Relaxed structures: SrScAs

One point defect at a time was put into SrScAs: Sc vacancy; As vacancy; Sc-on-As antisite. The perfect cell has 48 atoms. Its lattice was held, and the atoms relaxed.

SrScAs (P4/nmm), relaxed in r2SCAN+rVV10:
{"group": "P4/nmm", "origin": 2, "cell": {"a": 4.262, "c": 9.616}, "sites": [["As", "2c", 0.25, 0.25, 0.1838], ["Sc", "2a", 0.25, 0.75, 0], ["Sr", "2c", 0.25, 0.25, 0.6837]]}

A neutral Sc vacancy in SrScAs (P4/nmm), 48-atom cell, relaxed in r2SCAN:
{"group": "I-42m", "cell": {"a": 12.098, "c": 19.522}, "sites": [["As", "8i", 0.1238, 0.1238, 0.5923], ["As", "8i", 0.129, 0.129, 0.0967], ["As", "16j", 0.1225, 0.3713, 0.9151], ["Sc", "2b", 0, 0, 0.5], ["Sc", "4c", 0, 0.5, 0], ["Sc", "8f", 0, 0.2253, 0], ["Sc", "8g", 0, 0.246, 0.5], ["Sc", "8i", 0.2491, 0.2491, 0.5026], ["Sr", "8i", 0.1236, 0.1236, 0.8431], ["Sr", "8i", 0.127, 0.127, 0.3438], ["Sr", "16j", 0.1231, 0.3767, 0.6576]]}

A neutral Sc vacancy in SrScAs (P4/nmm), 48-atom cell, relaxed in PBEsol:
{"group": "I-42m", "cell": {"a": 12.003, "c": 18.64}, "sites": [["As", "8i", 0.1236, 0.1236, 0.5965], ["As", "8i", 0.1291, 0.1291, 0.1022], ["As", "16j", 0.1223, 0.3707, 0.911], ["Sc", "2b", 0, 0, 0.5], ["Sc", "4c", 0, 0.5, 0], ["Sc", "8f", 0, 0.2249, 0], ["Sc", "8g", 0, 0.2462, 0.5], ["Sc", "8i", 0.2493, 0.2493, 0.5029], ["Sr", "8i", 0.1237, 0.1237, 0.839], ["Sr", "8i", 0.1276, 0.1276, 0.3395], ["Sr", "16j", 0.122, 0.377, 0.6609]]}

A neutral Sc vacancy in SrScAs (P4/nmm), 48-atom cell, relaxed in r2SCAN+rVV10:
{"group": "I-42m", "cell": {"a": 12.054, "c": 19.233}, "sites": [["As", "8i", 0.1237, 0.1237, 0.5941], ["As", "8i", 0.1288, 0.1288, 0.099], ["As", "16j", 0.1225, 0.3711, 0.9138], ["Sc", "2b", 0, 0, 0.5], ["Sc", "4c", 0, 0.5, 0], ["Sc", "8f", 0, 0.2242, 0], ["Sc", "8g", 0, 0.2457, 0.5], ["Sc", "8i", 0.2494, 0.2494, 0.503], ["Sr", "8i", 0.124, 0.124, 0.8414], ["Sr", "8i", 0.1274, 0.1274, 0.3421], ["Sr", "16j", 0.1226, 0.3769, 0.659]]}

A neutral As vacancy in SrScAs (P4/nmm), 48-atom cell, relaxed in r2SCAN:
{"group": "I4mm", "cell": {"a": 12.098, "c": 19.522}, "sites": [["As", "2a", 0, 0, 0.784], ["As", "4b", 0, 0.5, 0.2865], ["As", "8c", 0.2494, 0.2494, 0.2839], ["As", "8d", 0, 0.2506, 0.4675], ["As", "8d", 0, 0.2509, 0.964], ["Sc", "8c", 0.122, 0.122, 0.3784], ["Sc", "8c", 0.125, 0.125, 0.8747], ["Sc", "16e", 0.1251, 0.3723, 0.3744], ["Sr", "2a", 0, 0, 0.0316], ["Sr", "2a", 0, 0, 0.5317], ["Sr", "4b", 0, 0.5, 0.0314], ["Sr", "8c", 0.2483, 0.2483, 0.0319], ["Sr", "8d", 0, 0.2506, 0.7182], ["Sr", "8d", 0, 0.2529, 0.2169]]}

A neutral As vacancy in SrScAs (P4/nmm), 48-atom cell, relaxed in PBEsol:
{"group": "I4mm", "cell": {"a": 12.003, "c": 18.64}, "sites": [["As", "2a", 0, 0, 0.7793], ["As", "4b", 0, 0.5, 0.2821], ["As", "8c", 0.2495, 0.2495, 0.2797], ["As", "8d", 0, 0.2503, 0.4724], ["As", "8d", 0, 0.2507, 0.9673], ["Sc", "8c", 0.1224, 0.1224, 0.3782], ["Sc", "8c", 0.1251, 0.1251, 0.8741], ["Sc", "16e", 0.1245, 0.3721, 0.3745], ["Sr", "2a", 0, 0, 0.0345], ["Sr", "2a", 0, 0, 0.5359], ["Sr", "4b", 0, 0.5, 0.0353], ["Sr", "8c", 0.248, 0.248, 0.0357], ["Sr", "8d", 0, 0.2513, 0.7137], ["Sr", "8d", 0, 0.252, 0.2135]]}

A neutral As vacancy in SrScAs (P4/nmm), 48-atom cell, relaxed in r2SCAN+rVV10:
{"group": "I4mm", "cell": {"a": 12.054, "c": 19.233}, "sites": [["As", "2a", 0, 0, 0.7821], ["As", "4b", 0, 0.5, 0.2849], ["As", "8c", 0.2494, 0.2494, 0.2822], ["As", "8d", 0, 0.2505, 0.4695], ["As", "8d", 0, 0.2509, 0.9653], ["Sc", "8c", 0.1221, 0.1221, 0.3784], ["Sc", "8c", 0.1251, 0.1251, 0.8744], ["Sc", "16e", 0.1249, 0.3722, 0.3744], ["Sr", "2a", 0, 0, 0.0329], ["Sr", "2a", 0, 0, 0.5336], ["Sr", "4b", 0, 0.5, 0.033], ["Sr", "8c", 0.2481, 0.2481, 0.0334], ["Sr", "8d", 0, 0.251, 0.7164], ["Sr", "8d", 0, 0.2522, 0.2155]]}

A neutral Sc-on-As antisite in SrScAs (P4/nmm), 48-atom cell, relaxed in r2SCAN:
{"group": "I4mm", "cell": {"a": 12.098, "c": 19.522}, "sites": [["As", "2a", 0, 0, 0.79], ["As", "4b", 0, 0.5, 0.2932], ["As", "8c", 0.2473, 0.2473, 0.7822], ["As", "8d", 0, 0.2505, 0.465], ["As", "8d", 0, 0.2511, 0.9684], ["Sc", "2a", 0, 0, 0.2601], ["Sc", "8c", 0.1247, 0.1247, 0.3725], ["Sc", "8c", 0.1251, 0.1251, 0.878], ["Sc", "16e", 0.1273, 0.3709, 0.8764], ["Sr", "2a", 0, 0, 0.0402], ["Sr", "2a", 0, 0, 0.5284], ["Sr", "4b", 0, 0.5, 0.0321], ["Sr", "8c", 0.249, 0.249, 0.5326], ["Sr", "8d", 0, 0.2457, 0.7207], ["Sr", "8d", 0, 0.2749, 0.2104]]}

A neutral Sc-on-As antisite in SrScAs (P4/nmm), 48-atom cell, relaxed in PBEsol:
{"group": "I4mm", "cell": {"a": 12.003, "c": 18.64}, "sites": [["As", "2a", 0, 0, 0.7832], ["As", "4b", 0, 0.5, 0.2879], ["As", "8c", 0.248, 0.248, 0.778], ["As", "8d", 0, 0.2504, 0.4718], ["As", "8d", 0, 0.2508, 0.9705], ["Sc", "2a", 0, 0, 0.2597], ["Sc", "8c", 0.125, 0.125, 0.8766], ["Sc", "8c", 0.1251, 0.1251, 0.3742], ["Sc", "16e", 0.1272, 0.372, 0.3765], ["Sr", "2a", 0, 0, 0.041], ["Sr", "2a", 0, 0, 0.5333], ["Sr", "4b", 0, 0.5, 0.035], ["Sr", "8c", 0.2491, 0.2491, 0.0368], ["Sr", "8d", 0, 0.248, 0.7158], ["Sr", "8d", 0, 0.2711, 0.2076]]}

A neutral Sc-on-As antisite in SrScAs (P4/nmm), 48-atom cell, relaxed in r2SCAN+rVV10:
{"group": "I4mm", "cell": {"a": 12.054, "c": 19.233}, "sites": [["As", "2a", 0, 0, 0.788], ["As", "4b", 0, 0.5, 0.2916], ["As", "8c", 0.2477, 0.2477, 0.7804], ["As", "8d", 0, 0.2506, 0.4671], ["As", "8d", 0, 0.251, 0.9696], ["Sc", "2a", 0, 0, 0.2591], ["Sc", "8c", 0.1248, 0.1248, 0.3731], ["Sc", "8c", 0.1251, 0.1251, 0.8777], ["Sc", "16e", 0.1275, 0.3712, 0.8763], ["Sr", "2a", 0, 0, 0.0409], ["Sr", "2a", 0, 0, 0.5305], ["Sr", "4b", 0, 0.5, 0.0333], ["Sr", "8c", 0.2494, 0.2494, 0.5344], ["Sr", "8d", 0, 0.2463, 0.7189], ["Sr", "8d", 0, 0.2742, 0.209]]}
